Crystal record: Cu2ZnZrSe3Te (Cm)

Cu2ZnZrSe3Te was built from Cu2ZnSnSe3Te (Cm) by replacing Sn by Zr.

VASP relaxed the cell in PBEsol, with PBE PAW potentials (Cu, Zn, Se, Zr_sv, Te), a 500 eV cutoff, Gaussian smearing of 0.1 eV. That geometry also served for the hybrid HSE06 (VASP) and r2SCAN (VASP). A copy was also relaxed with the machine-learned potential SevenNet-l3i5.

Computing times, on virtual CPUs of a shared Intel Xeon server
Method | k-points | One run
PBEsol (VASP) | 8×8×7 | 3 min on 4 CPUs
r2SCAN (VASP) | 8×8×7 | 6 min on 8 CPUs
HSE06 (VASP) | 4×4×4 | 14 min on 16 CPUs
SevenNet-l3i5 | n/a | under 1 s on 1 CPU
One run is the wall time to compute the 8-atom cell from scratch, at fixed geometry with those k-points, plus any analysis of its bands, orbitals and charges, which differs between methods.

An atom moved by 0.9 Å as the cell relaxed, so its bonds may not be those that it was built with. Spin-orbit coupling is left out of the properties listed below, though the crystal holds Te.

data_Cu2ZnZrSe3Te
_symmetry_space_group_name_H-M 'Cm'
_symmetry_Int_Tables_number 8
_cell_length_a 7.695
_cell_length_b 8.17
_cell_length_c 6.389
_cell_angle_alpha 90
_cell_angle_beta 119.41
_cell_angle_gamma 90
loop_
_atom_site_label
_atom_site_fract_x
_atom_site_fract_y
_atom_site_fract_z
Cu1 0.0281 0.2536 0.0015
Zn1 0.9809 0 0.4852
Se1 0.1172 0 0.214
Se2 0.1667 0.2365 0.7447
Zr1 0.4526 0 0.618
Te1 0.6015 0 0.2679

Zn has 3 Se at 2.43 to 2.49 and 1 Te at 2.54 Å.

Band gap (eV): PBEsol gives 0.43, HSE06 gives 1.07, r2SCAN gives 0.63
Formation energy (eV/atom): PBEsol gives −0.541, SevenNet-l3i5 gives −0.564
Volume per atom (Å³): PBEsol gives 21.87, SevenNet-l3i5 gives 23.64
Bulk modulus (GPa): SevenNet-l3i5 gives 44
Harmonic-mean electron mass (m_e): PBEsol gives 0.824
Harmonic-mean hole mass (m_e): PBEsol gives 0.23

In PBEsol the gap is indirect; the valence edge is mainly Se p and Cu d.

At 0 K, SevenNet-l3i5 finds no imaginary vibration in a supercell of 64 atoms.